Relaxed structures: Pt3SSe2Te3

In Pt3SSe2Te3, every Pt atom was replaced by Mo or Sn. Each began in the structure of Pt3SSe2Te3, and the atoms and the lattice relaxed within its symmetry.

Pt3SSe2Te3 (P3m1), relaxed in rVV10 (our DFT code):
{"group": "P3m1", "cell": {"a": 3.959, "c": 15.669}, "sites": [["Pt", "1b", "1/3", "2/3", 0.3524], ["Pt", "1b", "1/3", "2/3", 0.6539], ["Pt", "1b", "1/3", "2/3", 0.9885], ["S", "1a", 0, 0, 0.5794], ["Se", "1a", 0, 0, 0.9048], ["Se", "1c", "2/3", "1/3", 0.4357], ["Te", "1a", 0, 0, 0.2621], ["Te", "1c", "2/3", "1/3", 0.0798], ["Te", "1c", "2/3", "1/3", 0.7433]]}

Pt3SSe2Te3 (P3m1), relaxed in r2SCAN+rVV10 (our DFT code):
{"group": "P3m1", "cell": {"a": 3.867, "c": 15.731}, "sites": [["Pt", "1b", "1/3", "2/3", 0.3565], ["Pt", "1b", "1/3", "2/3", 0.6538], ["Pt", "1b", "1/3", "2/3", 0.9846], ["S", "1a", 0, 0, 0.5807], ["Se", "1a", 0, 0, 0.9031], ["Se", "1c", "2/3", "1/3", 0.4377], ["Te", "1a", 0, 0, 0.2676], ["Te", "1c", "2/3", "1/3", 0.0745], ["Te", "1c", "2/3", "1/3", 0.7415]]}

Pt3SSe2Te3 (P3m1), relaxed in rev-vdW-DF2 (CP2K):
{"group": "P3m1", "cell": {"a": 3.91, "c": 15.81}, "sites": [["Pt", "1b", "1/3", "2/3", 0.3586], ["Pt", "1b", "1/3", "2/3", 0.6512], ["Pt", "1b", "1/3", "2/3", 0.9836], ["S", "1a", 0, 0, 0.5792], ["Se", "1a", 0, 0, 0.9022], ["Se", "1c", "2/3", "1/3", 0.44], ["Te", "1a", 0, 0, 0.2671], ["Te", "1c", "2/3", "1/3", 0.0761], ["Te", "1c", "2/3", "1/3", 0.742]]}

Mo3SSe2Te3 (P3m1), unstable to distortion according to a learned potential, relaxed in r2SCAN+rVV10 (our DFT code):
{"group": "P3m1", "cell": {"a": 3.38, "c": 20.597}, "sites": [["Mo", "1b", "1/3", "2/3", 0.3592], ["Mo", "1b", "1/3", "2/3", 0.6461], ["Mo", "1b", "1/3", "2/3", 0.9858], ["S", "1a", 0, 0, 0.5776], ["Se", "1a", 0, 0, 0.9076], ["Se", "1c", "2/3", "1/3", 0.4373], ["Te", "1a", 0, 0, 0.2652], ["Te", "1c", "2/3", "1/3", 0.0799], ["Te", "1c", "2/3", "1/3", 0.7412]]}

Sn3SSe2Te3 (P3m1), relaxed in rVV10 (our DFT code) (doubtful):
{"group": "P3m1", "cell": {"a": 4.151, "c": 17.29}, "sites": [["S", "1a", 0, 0, 0.5695], ["Se", "1a", 0, 0, 0.8973], ["Se", "1c", "2/3", "1/3", 0.442], ["Sn", "1b", "1/3", "2/3", 0.3529], ["Sn", "1b", "1/3", "2/3", 0.651], ["Sn", "1b", "1/3", "2/3", 0.9895], ["Te", "1a", 0, 0, 0.244], ["Te", "1c", "2/3", "1/3", 0.0979], ["Te", "1c", "2/3", "1/3", 0.7559]]}

Sn3SSe2Te3 (P3m1), relaxed in rev-vdW-DF2 (CP2K):
{"group": "P3m1", "cell": {"a": 4.143, "c": 17.225}, "sites": [["S", "1a", 0, 0, 0.5671], ["Se", "1a", 0, 0, 0.8949], ["Se", "1c", "2/3", "1/3", 0.4463], ["Sn", "1b", "1/3", "2/3", 0.3563], ["Sn", "1b", "1/3", "2/3", 0.6497], ["Sn", "1b", "1/3", "2/3", 0.9876], ["Te", "1a", 0, 0, 0.2494], ["Te", "1c", "2/3", "1/3", 0.0943], ["Te", "1c", "2/3", "1/3", 0.7543]]}

Sn3SSe2Te3 (P3m1), held on the lattice of Pt3SSe2Te3, relaxed in rVV10 (our DFT code):
{"group": "P3m1", "cell": {"a": 3.959, "c": 15.668}, "sites": [["S", "1a", 0, 0, 0.5619], ["Se", "1a", 0, 0, 0.8891], ["Se", "1c", "2/3", "1/3", 0.4519], ["Sn", "1b", "1/3", "2/3", 0.357], ["Sn", "1b", "1/3", "2/3", 0.6481], ["Sn", "1b", "1/3", "2/3", 0.9877], ["Te", "1a", 0, 0, 0.2421], ["Te", "1c", "2/3", "1/3", 0.1024], ["Te", "1c", "2/3", "1/3", 0.7599]]}
